Relaxed structures: Cd4SnSiO8

In Cd4SnSiO8, every Sn atom was replaced by Ge or Hf. Each began in the structure of Cd4SnSiO8, and the atoms and the lattice relaxed within its symmetry.

Cd4GeSiO8 (P2/m), held on the lattice of Cd4SnSiO8, relaxed in r2SCAN (VASP):
{"group": "P2/m", "cell": {"a": 5.554, "b": 3.076, "c": 9.76, "beta": 91.95}, "sites": [["Cd", "2n", 0.0601, 0.5, 0.6811], ["Cd", "2n", 0.4394, 0.5, 0.1691], ["Ge", "1g", 0.5, 0, 0.5], ["O", "2m", 0.1175, 0, 0.1675], ["O", "2m", 0.3763, 0, 0.679], ["O", "2n", 0.2063, 0.5, 0.9595], ["O", "2n", 0.2827, 0.5, 0.4543], ["Si", "1a", 0, 0, 0]]}
